Relaxed structures: In4GaAlN6

One point defect at a time was put into In4GaAlN6: In vacancy (site 1 of 2); N interstitial; O interstitial. The perfect cell has 36 atoms. Its lattice was held, and the atoms relaxed.

In4GaAlN6 (P3), relaxed in r2SCAN:
{"group": "P3", "cell": {"a": 5.896, "c": 5.533}, "sites": [["Al", "1c", "2/3", "1/3", 0.0033], ["Ga", "1b", "1/3", "2/3", 0.0024], ["In", "1a", 0, 0, 0.9995], ["In", "3d", 0.344, 0.0023, 0.5019], ["N", "1a", 0, 0, 0.389], ["N", "1b", "1/3", "2/3", 0.3522], ["N", "1c", "2/3", "1/3", 0.3419], ["N", "3d", 0.3681, 0.0077, 0.8953]]}

In4GaAlN6 (P3), relaxed in PBEsol:
{"group": "P3", "cell": {"a": 5.886, "c": 5.528}, "sites": [["Al", "1c", "2/3", "1/3", 0.0028], ["Ga", "1b", "1/3", "2/3", 0.0022], ["In", "1a", 0, 0, 0.9995], ["In", "3d", 0.3437, 0.0022, 0.5024], ["N", "1a", 0, 0, 0.3884], ["N", "1b", "1/3", "2/3", 0.3524], ["N", "1c", "2/3", "1/3", 0.3427], ["N", "3d", 0.3669, 0.0071, 0.8949]]}

A neutral In vacancy (site 1 of 2) in In4GaAlN6 (P3), 36-atom cell, spin-polarized, relaxed in r2SCAN:
35
Lattice="5.8961 0 5.5333 -2.9481 5.1062 5.5333 -2.9481 -5.1062 5.5333" pbc="T T T"
N 0.003 -0.005 3.412
Al -0.003 -3.402 5.529
Ga -2.906 -1.692 5.499
Ga 2.945 -1.701 5.535
Al 2.915 1.663 5.49
In -0.004 0.002 5.563
Al -2.94 1.713 5.576
Ga -0.02 3.401 5.572
N -1.851 -3.276 6.09
N 1.036 -1.877 6.132
N -2.148 0.036 6.137
N 3.761 0.04 6.087
N 1.107 1.836 6.133
N -1.904 3.221 6.148
In -1.983 -3.382 8.241
In 3.919 0.058 8.241
In 0.99 -1.733 8.314
In -2.067 0.021 8.306
In 1.044 1.794 8.302
In -1.949 3.354 8.319
N -0.017 0.037 8.921
N -0.043 -3.401 9.146
N 2.968 -1.659 9.09
N -0.006 3.421 9.134
N -2.857 -1.717 9.191
N 2.918 1.616 9.244
N -2.959 1.716 9.191
In -0.013 0.025 11.107
N 1.046 -1.879 11.393
N -2.161 0.041 11.658
N 1.11 1.854 11.662
In -1.986 0.004 13.831
In 1.008 1.715 13.836
N 0.024 -0.04 14.394
In 0.026 -0.051 16.504

A neutral In vacancy (site 1 of 2) in In4GaAlN6 (P3), 36-atom cell, spin-polarized, relaxed in PBEsol:
35
Lattice="5.8856 0 5.5282 -2.9428 5.0971 5.5282 -2.9428 -5.0971 5.5282" pbc="T T T"
N 0.008 -0.011 3.406
Al -0.001 -3.399 5.529
Ga -2.914 -1.696 5.504
Ga 2.942 -1.701 5.534
Al -2.931 1.705 5.545
Al 2.922 1.667 5.495
Ga -0.018 3.388 5.538
In -2.917 5.049 5.487
In -0.001 -0.003 5.557
N -1.849 -3.274 6.098
N 1.039 -1.873 6.13
N -2.135 0.03 6.124
N 3.76 0.032 6.095
N 1.1 1.826 6.12
N -1.899 3.219 6.146
In -1.994 -3.356 8.252
In 0.992 -1.734 8.308
In -2.068 0.003 8.29
In 3.904 0.077 8.253
In 1.058 1.786 8.286
In -1.941 3.341 8.308
N -0.017 0.035 8.9
N -0.036 -3.405 9.133
N 2.968 -1.668 9.08
N -0.003 3.404 9.126
N -2.894 -1.706 9.162
N 2.923 1.646 9.214
N -2.946 1.705 9.18
In -0.004 0.01 11.078
N 1.044 -1.872 11.385
N -2.144 0.033 11.643
N 1.105 1.838 11.646
In -2.008 -0.009 13.802
In 1.029 1.728 13.807
N -0.018 0.034 14.436

A neutral N interstitial in In4GaAlN6 (P3), 36-atom cell, spin-polarized, relaxed in r2SCAN:
37
Lattice="5.8961 0 5.5333 -2.9481 5.1062 5.5333 -2.9481 -5.1062 5.5333" pbc="T T T"
N -0.071 0.005 3.392
Ga 2.923 -1.665 5.482
In -0.102 -0.061 5.552
N 1.05 1.821 6.042
N 1.063 -1.896 6.071
N 3.698 0.075 6.095
N -2.236 0.213 6.08
N -1.93 3.262 6.101
N -1.598 -3.768 6.157
N -1.841 -2.444 6.421
In 0.949 -1.74 8.227
In -2.062 0.023 8.23
In 0.975 1.783 8.219
In 3.819 0.063 8.265
In -1.986 3.386 8.264
In -1.977 -3.335 8.502
N -0.031 0.031 8.843
N -3.028 -1.632 9.13
N 2.888 -1.649 9.103
N 2.89 1.766 9.132
N -0.03 3.442 9.074
N 0.003 -3.385 9.16
N -2.958 1.723 9.161
Al -0.038 -3.377 11.025
Ga -2.982 -1.675 11.05
Ga 2.758 -1.428 11.007
In 0.014 0.062 11.004
Al -2.792 1.622 11.013
Al 2.906 1.807 11.012
In 2.844 5.023 10.991
N 0.942 -1.823 11.61
N -2.042 -0.01 11.602
N 1.084 1.911 11.636
In 0.955 -1.71 13.772
In -2.057 0.04 13.759
In 0.996 1.795 13.832
N -0.045 0.044 14.39

A neutral N interstitial in In4GaAlN6 (P3), 36-atom cell, spin-polarized, relaxed in PBEsol:
37
Lattice="5.8856 0 5.5282 -2.9428 5.0971 5.5282 -2.9428 -5.0971 5.5282" pbc="T T T"
N -0.068 0.016 3.385
Ga 2.919 -1.664 5.478
In -0.1 -0.061 5.543
N 1.041 1.815 6.038
N -1.595 -3.761 6.104
N 1.059 -1.883 6.067
N 3.692 0.069 6.093
N -2.223 0.204 6.078
N -1.927 3.257 6.097
N -1.85 -2.466 6.439
In 0.95 -1.736 8.218
In -2.052 0.029 8.22
In 0.973 1.778 8.21
In -1.98 3.392 8.25
In 3.813 0.057 8.257
In -1.981 -3.307 8.505
N -0.027 0.03 8.842
N 0.001 -3.378 9.148
N 2.885 -1.651 9.1
N -3.032 -1.608 9.128
N -2.946 1.73 9.139
N 2.885 1.758 9.12
N -0.028 3.436 9.065
Al -0.04 -3.373 11.019
Ga -2.979 -1.667 11.047
Ga 2.756 -1.433 11.007
In 0.018 0.059 10.997
Al -2.776 1.62 10.994
Al 2.9 1.8 11.004
In 2.834 5.008 10.976
N 0.938 -1.819 11.603
N -2.033 -0.012 11.596
N 1.077 1.901 11.631
In -2.056 0.041 13.744
In 0.95 -1.708 13.757
In 0.994 1.787 13.821
N -0.049 0.04 14.375

A neutral O interstitial in In4GaAlN6 (P3), 36-atom cell, relaxed in r2SCAN:
37
Lattice="5.8961 0 5.5333 -2.9481 5.1062 5.5333 -2.9481 -5.1062 5.5333" pbc="T T T"
N -0.039 0.068 3.325
In -0.223 0.369 5.42
Al -0.038 -3.413 5.545
In 5.863 -0.015 5.542
Al 2.919 1.709 5.528
Ga -2.935 -1.701 5.562
O 0.12 -1.592 5.965
N -1.908 -3.333 6.105
N -2.247 0.086 6.148
N 3.721 0.053 6.109
N 1.091 1.903 6.142
N -1.938 3.221 6.144
N 1.406 -2.286 6.377
In -1.929 -3.318 8.248
In -2.013 0.013 8.303
In 3.827 0.031 8.266
In 0.99 1.757 8.312
In -1.989 3.381 8.343
In 1.05 -1.771 8.455
N 0.007 -0.007 8.938
N -2.974 -1.694 9.123
N -0.024 3.422 9.139
N -0.041 -3.413 9.199
N 3.02 -1.687 9.183
N -2.928 1.692 9.205
N 2.924 1.721 9.19
Ga -2.988 -1.654 11.063
In -0.043 0.028 11.106
Al 2.892 1.721 11.072
Ga 0.096 3.395 11.058
N 1.019 -1.87 11.642
N -2.198 0.008 11.657
N 1.115 1.832 11.684
In 0.978 -1.745 13.818
In -2.049 0.027 13.819
In 1.034 1.743 13.86
N -0.028 0.008 14.446

A neutral O interstitial in In4GaAlN6 (P3), 36-atom cell, relaxed in PBEsol:
37
Lattice="5.8856 0 5.5282 -2.9428 5.0971 5.5282 -2.9428 -5.0971 5.5282" pbc="T T T"
N -0.042 0.075 3.317
In -0.228 0.386 5.408
Al -0.038 -3.417 5.536
In 5.851 -0.015 5.542
Al 2.915 1.706 5.529
Ga -2.925 -1.699 5.56
O 0.126 -1.582 5.902
N -1.903 -3.327 6.101
N 3.719 0.049 6.107
N -2.24 0.084 6.143
N 1.087 1.903 6.143
N -1.935 3.221 6.146
N 1.379 -2.254 6.372
In -1.922 -3.311 8.238
In -2.004 0.006 8.29
In 3.818 0.032 8.256
In 0.983 1.752 8.306
In -1.991 3.377 8.341
In 1.057 -1.772 8.451
N 0.01 -0.013 8.932
N -2.969 -1.692 9.116
N -0.028 3.415 9.133
N -0.04 -3.41 9.191
N 3.024 -1.687 9.175
N -2.919 1.678 9.187
N 2.916 1.719 9.179
Ga -2.983 -1.65 11.057
In -0.04 0.024 11.095
Al 2.884 1.721 11.066
Ga 0.088 3.387 11.055
N 1.022 -1.862 11.636
N -2.184 0.007 11.652
N 1.103 1.823 11.678
In 0.977 -1.742 13.806
In -2.044 0.023 13.808
In 1.034 1.732 13.847
N -0.028 0.005 14.442
